Relaxed structures: Ta3Au

Superlattices of Ta3Au and Ta3Ag were built with (001) interfaces. Each has n planes of Au and then n of Ag, and n was varied. Each stands free: its atoms and lattice relaxed, so the two kinds of layer share one in-plane lattice. The two pure crystals are given unstrained, in the same structure.

Ta3Au (P4/mmm), relaxed in r2SCAN (VASP):
{"group": "P4/mmm", "cell": {"a": 3.375, "c": 6.248}, "sites": [["Au", "1b", 0, 0, 0.5], ["Ta", "1a", 0, 0, 0], ["Ta", "2h", 0.5, 0.5, 0.2416]]}

Ta3Au (P4/mmm), relaxed in PBEsol (VASP):
{"group": "P4/mmm", "cell": {"a": 3.361, "c": 6.172}, "sites": [["Au", "1b", 0, 0, 0.5], ["Ta", "1a", 0, 0, 0], ["Ta", "2h", 0.5, 0.5, 0.2426]]}

Ta3Au (P4/mmm), relaxed in LDA (GPAW):
{"group": "P4/mmm", "cell": {"a": 3.334, "c": 6.139}, "sites": [["Au", "1b", 0, 0, 0.5], ["Ta", "1a", 0, 0, 0], ["Ta", "2h", 0.5, 0.5, 0.2412]]}

Ta3Au (P4/mmm), relaxed in BEEF-vdW (VASP):
{"group": "P4/mmm", "cell": {"a": 3.391, "c": 6.333}, "sites": [["Au", "1b", 0, 0, 0.5], ["Ta", "1a", 0, 0, 0], ["Ta", "2h", 0.5, 0.5, 0.2391]]}

Ta6AgAu (P4/mmm), 1 + 1 superlattice, relaxed in PBEsol (VASP):
{"group": "P4/mmm", "cell": {"a": 3.347, "c": 12.456}, "sites": [["Ag", "1a", 0, 0, 0], ["Au", "1b", 0, 0, 0.5], ["Ta", "2g", 0, 0, 0.2502], ["Ta", "2h", 0.5, 0.5, 0.131], ["Ta", "2h", 0.5, 0.5, 0.371]]}

Ta6AgAu (P4/mmm), 1 + 1 superlattice, relaxed in LDA (GPAW):
{"group": "P4/mmm", "cell": {"a": 3.321, "c": 12.35}, "sites": [["Ag", "1a", 0, 0, 0], ["Au", "1b", 0, 0, 0.5], ["Ta", "2g", 0, 0, 0.2495], ["Ta", "2h", 0.5, 0.5, 0.1303], ["Ta", "2h", 0.5, 0.5, 0.37]]}

Ta6AgAu (P4/mmm), 1 + 1 superlattice, relaxed in BEEF-vdW (VASP):
{"group": "P4/mmm", "cell": {"a": 3.381, "c": 12.78}, "sites": [["Ag", "1a", 0, 0, 0], ["Au", "1b", 0, 0, 0.5], ["Ta", "2g", 0, 0, 0.2506], ["Ta", "2h", 0.5, 0.5, 0.133], ["Ta", "2h", 0.5, 0.5, 0.3696]]}

Ta6AgAu (P4/mmm), 2 + 2 superlattice, relaxed in r2SCAN (VASP):
{"group": "P4/mmm", "cell": {"a": 3.366, "c": 25.177}, "sites": [["Ag", "2g", 0, 0, 0.1255], ["Au", "2g", 0, 0, 0.3755], ["Ta", "1a", 0, 0, 0], ["Ta", "1b", 0, 0, 0.5], ["Ta", "2g", 0, 0, 0.2507], ["Ta", "2h", 0.5, 0.5, 0.0599], ["Ta", "2h", 0.5, 0.5, 0.1909], ["Ta", "2h", 0.5, 0.5, 0.3113], ["Ta", "2h", 0.5, 0.5, 0.4395]]}

Ta6AgAu (P4/mmm), 2 + 2 superlattice, relaxed in PBEsol (VASP):
{"group": "P4/mmm", "cell": {"a": 3.35, "c": 24.868}, "sites": [["Ag", "2g", 0, 0, 0.1254], ["Au", "2g", 0, 0, 0.3754], ["Ta", "1a", 0, 0, 0], ["Ta", "1b", 0, 0, 0.5], ["Ta", "2g", 0, 0, 0.2505], ["Ta", "2h", 0.5, 0.5, 0.0602], ["Ta", "2h", 0.5, 0.5, 0.1905], ["Ta", "2h", 0.5, 0.5, 0.3113], ["Ta", "2h", 0.5, 0.5, 0.4393]]}

Ta6AgAu (P4/mmm), 2 + 2 superlattice, relaxed in BEEF-vdW (VASP):
{"group": "P4/mmm", "cell": {"a": 3.384, "c": 25.503}, "sites": [["Ag", "2g", 0, 0, 0.1255], ["Au", "2g", 0, 0, 0.3755], ["Ta", "1a", 0, 0, 0], ["Ta", "1b", 0, 0, 0.5], ["Ta", "2g", 0, 0, 0.2508], ["Ta", "2h", 0.5, 0.5, 0.0594], ["Ta", "2h", 0.5, 0.5, 0.1915], ["Ta", "2h", 0.5, 0.5, 0.3108], ["Ta", "2h", 0.5, 0.5, 0.4401]]}

Ta3Ag (P4/mmm), relaxed in r2SCAN (VASP) (doubtful):
{"group": "P4/mmm", "cell": {"a": 3.354, "c": 6.36}, "sites": [["Ag", "1b", 0, 0, 0.5], ["Ta", "1a", 0, 0, 0], ["Ta", "2h", 0.5, 0.5, 0.2364]]}

Ta3Ag (P4/mmm), relaxed in PBEsol (VASP):
{"group": "P4/mmm", "cell": {"a": 3.339, "c": 6.264}, "sites": [["Ag", "1b", 0, 0, 0.5], ["Ta", "1a", 0, 0, 0], ["Ta", "2h", 0.5, 0.5, 0.238]]}

Ta3Ag (P4/mmm), relaxed in LDA (GPAW):
{"group": "P4/mmm", "cell": {"a": 3.315, "c": 6.185}, "sites": [["Ag", "1b", 0, 0, 0.5], ["Ta", "1a", 0, 0, 0], ["Ta", "2h", 0.5, 0.5, 0.2388]]}

Ta3Ag (P4/mmm), relaxed in BEEF-vdW (VASP):
{"group": "P4/mmm", "cell": {"a": 3.372, "c": 6.447}, "sites": [["Ag", "1b", 0, 0, 0.5], ["Ta", "1a", 0, 0, 0], ["Ta", "2h", 0.5, 0.5, 0.2342]]}
